Relaxed structures: Ni4Co3Pt

The amount of Cu in Ni4Co3Pt was varied, by putting it in place of one Ni atom (next to 4 Co, 4 Ni and 4 Pt) in cells of 32, 16 and 8 atoms. In each cell the atoms and the lattice relaxed.

Ni4Co3Pt (P4/mmm), spin-polarized, relaxed in PBEsol (VASP):
{"group": "P4/mmm", "cell": {"a": 2.523, "c": 13.967}, "sites": [["Co", "1d", 0.5, 0.5, 0.5], ["Co", "2h", 0.5, 0.5, 0.2572], ["Ni", "2g", 0, 0, 0.139], ["Ni", "2g", 0, 0, 0.3793], ["Pt", "1c", 0.5, 0.5, 0]]}

Ni4Co3Pt (P4/mmm), spin-polarized, relaxed in PBE (GPAW):
{"group": "P4/mmm", "cell": {"a": 2.564, "c": 14.199}, "sites": [["Co", "1d", 0.5, 0.5, 0.5], ["Co", "2h", 0.5, 0.5, 0.257], ["Ni", "2g", 0, 0, 0.1384], ["Ni", "2g", 0, 0, 0.3791], ["Pt", "1c", 0.5, 0.5, 0]]}

Ni4Co3Pt (P4/mmm), spin-polarized, relaxed in SCAN (VASP):
{"group": "P4/mmm", "cell": {"a": 2.503, "c": 14.185}, "sites": [["Co", "1d", 0.5, 0.5, 0.5], ["Co", "2h", 0.5, 0.5, 0.2562], ["Ni", "2g", 0, 0, 0.1366], ["Ni", "2g", 0, 0, 0.3776], ["Pt", "1c", 0.5, 0.5, 0]]}

Ni4Co3Pt (P4/mmm), spin-polarized, relaxed in WC (SIESTA):
{"group": "P4/mmm", "cell": {"a": 2.536, "c": 13.933}, "sites": [["Co", "1d", 0.5, 0.5, 0.5], ["Co", "2h", 0.5, 0.5, 0.2573], ["Ni", "2g", 0, 0, 0.1397], ["Ni", "2g", 0, 0, 0.3794], ["Pt", "1c", 0.5, 0.5, 0]]}

Cu substituting for Ni (next to 4 Co, 4 Ni and 4 Pt) in Ni4Co3Pt (P4/mmm), 6.25% Cu, spin-polarized, relaxed in PBEsol (VASP):
{"group": "I4mm", "cell": {"a": 5.045, "c": 28.018}, "sites": [["Co", "8c", 0.2467, 0.2467, 0.8707], ["Co", "8c", 0.2491, 0.2491, 0.2498], ["Co", "8c", 0.2495, 0.2495, 0.6288], ["Cu", "2a", 0, 0, 0.4309], ["Ni", "2a", 0, 0, 0.0699], ["Ni", "2a", 0, 0, 0.1894], ["Ni", "2a", 0, 0, 0.3106], ["Ni", "2a", 0, 0, 0.5694], ["Ni", "2a", 0, 0, 0.6899], ["Ni", "2a", 0, 0, 0.81], ["Ni", "2a", 0, 0, 0.9307], ["Ni", "4b", 0, 0.5, 0.0698], ["Ni", "4b", 0, 0.5, 0.1896], ["Ni", "4b", 0, 0.5, 0.31], ["Ni", "4b", 0, 0.5, 0.4306], ["Pt", "8c", 0.2497, 0.2497, 0.0004]]}

Cu substituting for Ni (next to 4 Co, 4 Ni and 4 Pt) in Ni4Co3Pt (P4/mmm), 12.5% Cu, spin-polarized, relaxed in PBEsol (VASP):
16
Lattice="-2.5274 2.5274 0 -2.5274 -2.5274 0 2.5274 0 13.9973" pbc="T T T"
Pt -1.264 -1.264 0.026
Pt -1.264 1.264 0.026
Ni -2.527 0 1.956
Ni 0 0 1.963
Co -1.264 -1.264 3.607
Co -1.264 1.264 3.607
Ni -2.527 0 5.307
Ni 0 0 5.308
Co -1.264 -1.264 6.987
Co -1.264 1.264 6.987
Ni -2.527 0 8.668
Ni 0 0 8.684
Co -1.264 -1.264 10.361
Co -1.264 1.264 10.361
Ni -2.527 0 12.059
Cu 0 0 12.076

Cu substituting for Ni (next to 4 Co, 4 Ni and 4 Pt) in Ni4Co3Pt (P4/mmm), 25% Cu, spin-polarized, relaxed in PBEsol (VASP):
8
Lattice="2.5297 0 0 0 2.5297 0 0 0 14.0489" pbc="T T T"
Pt 1.265 1.265 0.055
Ni 0 0 1.982
Co 1.265 1.265 3.628
Ni 0 0 5.327
Co 1.265 1.265 7
Ni 0 0 8.696
Co 1.265 1.265 10.355
Cu 0 0 12.128

Cu substituting for Ni (next to 4 Co, 4 Ni and 4 Pt) in Ni4Co3Pt (P4/mmm), 25% Cu, spin-polarized, relaxed in PBE (GPAW):
8
Lattice="2.5694 0 0 0 2.5694 0 0 0 14.3244" pbc="T T T"
Pt 1.285 1.285 0.064
Ni 0 0 2.017
Co 1.285 1.285 3.697
Ni 0 0 5.426
Co 1.285 1.285 7.134
Ni 0 0 8.862
Co 1.285 1.285 10.56
Cu 0 0 12.377

Cu substituting for Ni (next to 4 Co, 4 Ni and 4 Pt) in Ni4Co3Pt (P4/mmm), 25% Cu, spin-polarized, relaxed in SCAN (VASP):
8
Lattice="2.508 0 0 0 2.508 0 0 0 14.3256" pbc="T T T"
Pt 1.254 1.254 0.072
Ni 0 0 2.004
Co 1.254 1.254 3.682
Ni 0 0 5.399
Co 1.254 1.254 7.127
Ni 0 0 8.847
Co 1.254 1.254 10.589
Cu 0 0 12.419

Cu substituting for Ni (next to 4 Co, 4 Ni and 4 Pt) in Ni4Co3Pt (P4/mmm), 25% Cu, spin-polarized, relaxed in WC (SIESTA):
8
Lattice="2.5411 0 0 0 2.5411 0 0 0 14.0239" pbc="T T T"
Pt 1.271 1.271 0.056
Ni 0 0 1.986
Co 1.271 1.271 3.621
Ni 0 0 5.318
Co 1.271 1.271 6.987
Ni 0 0 8.681
Co 1.271 1.271 10.334
Cu 0 0 12.1
